Relaxed structures: GeO

In GeO, every O atom was replaced by Se or Te. Each began in the structure of GeO, and the atoms and the lattice relaxed within its symmetry.

GeO (I4/m), relaxed in rVV10 (our DFT code):
{"group": "I4/m", "cell": {"a": 9.635, "c": 3.037}, "sites": [["Ge", "8h", 0.0495, 0.2662, 0], ["O", "8h", 0.1284, 0.6305, 0]]}

GeO (I4/m), relaxed in vdW-DF-C09 (SIESTA):
{"group": "I4/m", "cell": {"a": 9.446, "c": 3.001}, "sites": [["Ge", "8h", 0.0501, 0.2611, 0], ["O", "8h", 0.1313, 0.6332, 0]]}

GeSe (I4/m), relaxed in r2SCAN+rVV10 (our DFT code):
{"group": "I4/m", "cell": {"a": 11.077, "c": 3.644}, "sites": [["Ge", "8h", 0.1151, 0.2132, 0], ["Se", "8h", 0.1358, 0.6589, 0]]}

GeSe (I4/m), relaxed in rVV10 (our DFT code):
{"group": "I4/m", "cell": {"a": 11.149, "c": 3.755}, "sites": [["Ge", "8h", 0.1136, 0.2115, 0], ["Se", "8h", 0.1354, 0.6553, 0]]}

GeSe (I4/m), relaxed in vdW-DF-C09 (SIESTA):
{"group": "I4/m", "cell": {"a": 10.945, "c": 3.71}, "sites": [["Ge", "8h", 0.1122, 0.2089, 0], ["Se", "8h", 0.134, 0.6542, 0]]}

GeTe (I4/m), unstable to distortion according to a learned potential, relaxed in r2SCAN+rVV10 (our DFT code):
{"group": "I4/m", "cell": {"a": 11.818, "c": 3.927}, "sites": [["Ge", "8h", 0.1146, 0.213, 0], ["Te", "8h", 0.1332, 0.6581, 0]]}

GeTe (I4/m), unstable to distortion according to a learned potential, relaxed in rVV10 (our DFT code):
{"group": "I4/m", "cell": {"a": 11.815, "c": 4.042}, "sites": [["Ge", "8h", 0.1132, 0.2073, 0], ["Te", "8h", 0.1347, 0.6521, 0]]}
